Relaxed structures: Ba4Zr3SnO12

One point defect at a time was put into Ba4Zr3SnO12: O vacancy (site 2 of 5); Zr vacancy (site 1 of 2). The perfect cell has 40 atoms. Its lattice was held, and the atoms relaxed.

A neutral O vacancy (site 2 of 5) in Ba4Zr3SnO12 (P4/mmm), 40-atom cell, spin-polarized, relaxed in r2SCAN:
39
Lattice="-4.1935 4.1935 0 -4.1935 -4.1935 0 4.1935 0 16.701" pbc="T T T"
Sn -6.289 -2.097 0
Sn -2.098 -2.097 0
O -6.29 0 0.001
O -2.097 0 0.001
O -4.194 2.097 0.019
Ba -4.194 -0.001 2.017
Ba 0 0.001 2.017
O -2.138 -2.097 2.068
O -2.056 2.097 2.068
Zr -2.085 -2.097 4.152
O -6.29 0 4.156
O -2.097 0 4.156
O -4.194 2.097 4.188
Zr -2.109 2.097 4.152
O -2.166 -2.097 6.234
O -2.028 2.097 6.234
Ba -4.194 -0.003 6.27
Ba 0 0.003 6.27
O -6.29 0 8.342
O -2.097 0 8.342
O -4.194 2.097 8.316
Zr -2.098 -2.097 8.354
Zr -2.095 2.097 8.354
O 0 2.097 8.393
O -2.068 -2.097 10.449
O -2.125 2.097 10.449
Ba -4.194 -0.001 10.46
Ba 0 0.001 10.46
O -2.097 0 12.535
O 2.097 0 12.535
O 0 2.097 12.512
Zr -2.096 -2.097 12.551
O 0 -2.097 12.559
Zr -2.098 2.097 12.551
O -2.117 -2.097 14.646
O -2.077 2.097 14.646
Ba -4.194 0 14.661
Ba 0 0 14.661
O 0 -2.097 16.678

A neutral O vacancy (site 2 of 5) in Ba4Zr3SnO12 (P4/mmm), 40-atom cell, spin-polarized, relaxed in PBEsol:
39
Lattice="-4.173 4.173 0 -4.173 -4.173 0 4.173 0 16.6121" pbc="T T T"
O -6.259 0 0.012
O -2.086 0 0.012
Sn -6.255 2.086 -0.001
Sn -2.091 2.086 -0.001
O -4.173 2.086 0.176
Ba -4.173 -0.021 1.988
Ba 0 0.021 1.988
O -2.26 -2.086 2.117
O -1.913 2.086 2.117
Zr -2.059 -2.086 4.151
O -6.259 0 4.174
O -2.086 0 4.174
O -4.173 2.086 4.186
Zr -2.114 2.086 4.151
O -2.283 -2.086 6.207
O -1.89 2.086 6.207
Ba -4.173 -0.019 6.272
Ba 0 0.019 6.272
O -4.173 2.086 8.112
Zr -2.084 -2.086 8.316
O -6.259 0 8.28
O -2.086 0 8.28
Zr -2.089 2.086 8.316
O 0 2.086 8.461
O -1.909 -2.086 10.372
Ba -4.173 0.002 10.412
Ba 0 -0.002 10.412
O -2.264 2.086 10.372
O 0 2.086 12.264
O -2.086 0 12.428
O 2.086 0 12.428
Zr -2.087 -2.086 12.473
Zr -2.086 2.086 12.473
O 0 -2.086 12.608
O -2.254 -2.086 14.523
O -1.919 2.086 14.523
Ba -4.173 0.004 14.576
Ba 0 -0.004 14.576
O 0 -2.086 16.47

A neutral Zr vacancy (site 1 of 2) in Ba4Zr3SnO12 (P4/mmm), 40-atom cell, spin-polarized, relaxed in r2SCAN:
39
Lattice="-4.1935 4.1935 0 -4.1935 -4.1935 0 4.1935 0 16.701" pbc="T T T"
O -2.097 -2.097 1.965
O -2.097 2.097 2.023
Ba -4.194 0 2.163
Ba 0 0 2.163
Zr -2.097 2.097 4.137
O -4.282 -2.097 4.155
O -6.29 -0.089 4.155
O -2.097 0.089 4.155
O -4.105 2.097 4.155
Ba -4.194 0 6.085
Ba 0 0 6.085
O -2.097 -2.097 6.328
O -2.097 2.097 6.266
Zr -2.097 2.097 8.335
Zr -2.097 -2.097 8.356
O 0.003 -2.097 8.391
O -2.097 0.003 8.391
O 2.097 -0.003 8.391
O -0.003 2.097 8.391
Ba -4.194 0 10.443
Ba 0 0 10.443
O -2.097 -2.097 10.487
O -2.097 2.097 10.462
Zr -2.097 2.097 12.542
Zr -2.097 -2.097 12.553
O 0.002 -2.097 12.557
O -2.097 0.002 12.557
O 2.097 -0.002 12.557
O -0.002 2.097 12.557
O -2.097 -2.097 14.66
Ba -4.194 0 14.666
Ba 0 0 14.666
O -2.097 2.097 14.651
O -0.007 -2.097 16.677
O -2.097 -0.007 16.677
O 2.097 0.007 16.677
Sn -2.097 2.097 16.668
O 0.007 2.097 16.677
Sn 2.097 2.097 16.699

A neutral Zr vacancy (site 1 of 2) in Ba4Zr3SnO12 (P4/mmm), 40-atom cell, spin-polarized, relaxed in PBEsol:
39
Lattice="-4.173 4.173 0 -4.173 -4.173 0 4.173 0 16.6121" pbc="T T T"
O -2.086 -2.086 1.978
O -2.086 2.086 2.026
Ba -4.173 0 2.161
Ba 0 0 2.161
O -4.248 -2.086 4.145
O -6.259 -0.075 4.145
O -2.086 0.075 4.145
O -4.098 2.086 4.145
Zr -2.086 2.086 4.123
Ba -4.173 0 6.056
Ba 0 0 6.056
O -2.086 2.086 6.234
O -2.086 -2.086 6.286
Zr -2.086 -2.086 8.276
Zr -2.086 2.086 8.298
O 0.006 -2.086 8.361
O -2.086 0.006 8.361
O 2.086 -0.006 8.361
O -0.006 2.086 8.361
O -2.086 -2.086 10.411
Ba -4.173 0 10.371
Ba 0 0 10.371
O -2.086 2.086 10.41
Zr -2.086 -2.086 12.473
O 0.001 -2.086 12.485
O -2.086 0.001 12.485
O 2.086 -0.001 12.485
Zr -2.086 2.086 12.472
O -0.001 2.086 12.485
O -2.086 -2.086 14.561
Ba -4.173 0 14.58
Ba 0 0 14.58
O -2.086 2.086 14.569
Sn -2.086 -2.086 16.606
O -0.01 -2.086 16.582
O -2.086 -0.01 16.582
O 2.086 0.01 16.582
Sn -2.086 2.086 16.595
O 0.01 2.086 16.582
